Relaxed structures: Ba2NiSbO6

In Ba2NiSbO6, a fraction x of the Ba atoms was replaced by Sr. Every composition used one cell of 10 atoms with 2 of these sites, and the atoms and the lattice relaxed.

Ba2NiSbO6 (Fm-3m), relaxed in PBEsol (VASP):
{"group": "Fm-3m", "cell": {"a": 7.986}, "sites": [["Ba", "8c", 0.25, 0.25, 0.25], ["Ni", "4a", 0, 0, 0], ["O", "24e", 0, 0, 0.247], ["Sb", "4b", 0, 0, 0.5]]}

Ba2NiSbO6 (Fm-3m), relaxed in LDA (GPAW):
{"group": "Fm-3m", "cell": {"a": 7.904}, "sites": [["Ba", "8c", 0.25, 0.25, 0.25], ["Ni", "4a", 0, 0, 0], ["O", "24e", 0, 0, 0.2474], ["Sb", "4b", 0, 0, 0.5]]}

Ba2NiSbO6 (Fm-3m), relaxed in TM (VASP):
{"group": "Fm-3m", "cell": {"a": 8.026}, "sites": [["Ba", "8c", 0.25, 0.25, 0.25], ["Ni", "4a", 0, 0, 0], ["O", "24e", 0, 0, 0.2482], ["Sb", "4b", 0, 0, 0.5]]}

Ba2NiSbO6 (Fm-3m), relaxed in SCAN (VASP):
{"group": "Fm-3m", "cell": {"a": 8.006}, "sites": [["Ba", "8c", 0.25, 0.25, 0.25], ["Ni", "4a", 0, 0, 0], ["O", "24e", 0, 0, 0.2484], ["Sb", "4b", 0, 0, 0.5]]}

Ba2NiSbO6 (Fm-3m), relaxed in optB88-vdW (SIESTA):
{"group": "Fm-3m", "cell": {"a": 8.159}, "sites": [["Ba", "8c", 0.25, 0.25, 0.25], ["Ni", "4a", 0, 0, 0], ["O", "24e", 0, 0, 0.2453], ["Sb", "4b", 0, 0, 0.5]]}

BaSrNiSbO6 (F-43m), relaxed in r2SCAN (VASP):
{"group": "F-43m", "cell": {"a": 7.93}, "sites": [["Ba", "4c", 0.25, 0.25, 0.25], ["Ni", "4a", 0, 0, 0], ["O", "24f", 0, 0, 0.2479], ["Sb", "4b", 0, 0, 0.5], ["Sr", "4d", 0.25, 0.25, 0.75]]}

BaSrNiSbO6 (F-43m), relaxed in LDA (GPAW):
{"group": "F-43m", "cell": {"a": 7.81}, "sites": [["Ba", "4c", 0.25, 0.25, 0.25], ["Ni", "4a", 0, 0, 0], ["O", "24f", 0, 0, 0.2466], ["Sb", "4b", 0, 0, 0.5], ["Sr", "4d", 0.25, 0.25, 0.75]]}

BaSrNiSbO6 (F-43m), relaxed in TM (VASP):
{"group": "F-43m", "cell": {"a": 7.939}, "sites": [["Ba", "4c", 0.25, 0.25, 0.25], ["Ni", "4a", 0, 0, 0], ["O", "24f", 0, 0, 0.2474], ["Sb", "4b", 0, 0, 0.5], ["Sr", "4d", 0.25, 0.25, 0.75]]}

BaSrNiSbO6 (F-43m), relaxed in SCAN (VASP):
{"group": "F-43m", "cell": {"a": 7.914}, "sites": [["Ba", "4c", 0.25, 0.25, 0.25], ["Ni", "4a", 0, 0, 0], ["O", "24f", 0, 0, 0.2475], ["Sb", "4b", 0, 0, 0.5], ["Sr", "4d", 0.25, 0.25, 0.75]]}

BaSrNiSbO6 (F-43m), relaxed in optB88-vdW (SIESTA):
{"group": "F-43m", "cell": {"a": 8.056}, "sites": [["Ba", "4c", 0.25, 0.25, 0.25], ["Ni", "4a", 0, 0, 0], ["O", "24f", 0, 0, 0.2447], ["Sb", "4b", 0, 0, 0.5], ["Sr", "4d", 0.25, 0.25, 0.75]]}

Sr2NiSbO6 (Fm-3m), unstable to distortion according to a learned potential, relaxed in PBEsol (VASP):
{"group": "Fm-3m", "cell": {"a": 7.814}, "sites": [["Ni", "4a", 0, 0, 0], ["O", "24e", 0, 0, 0.2456], ["Sb", "4b", 0, 0, 0.5], ["Sr", "8c", 0.25, 0.25, 0.25]]}

Sr2NiSbO6 (Fm-3m), unstable to distortion according to a learned potential, relaxed in TM (VASP):
{"group": "Fm-3m", "cell": {"a": 7.846}, "sites": [["Ni", "4a", 0, 0, 0], ["O", "24e", 0, 0, 0.2466], ["Sb", "4b", 0, 0, 0.5], ["Sr", "8c", 0.25, 0.25, 0.25]]}

Sr2NiSbO6 (Fm-3m), unstable to distortion according to a learned potential, relaxed in SCAN (VASP):
{"group": "Fm-3m", "cell": {"a": 7.811}, "sites": [["Ni", "4a", 0, 0, 0], ["O", "24e", 0, 0, 0.2467], ["Sb", "4b", 0, 0, 0.5], ["Sr", "8c", 0.25, 0.25, 0.25]]}

Sr2NiSbO6 (Fm-3m), unstable to distortion according to a learned potential, relaxed in optB88-vdW (SIESTA):
{"group": "Fm-3m", "cell": {"a": 7.949}, "sites": [["Ni", "4a", 0, 0, 0], ["O", "24e", 0, 0, 0.2442], ["Sb", "4b", 0, 0, 0.5], ["Sr", "8c", 0.25, 0.25, 0.25]]}
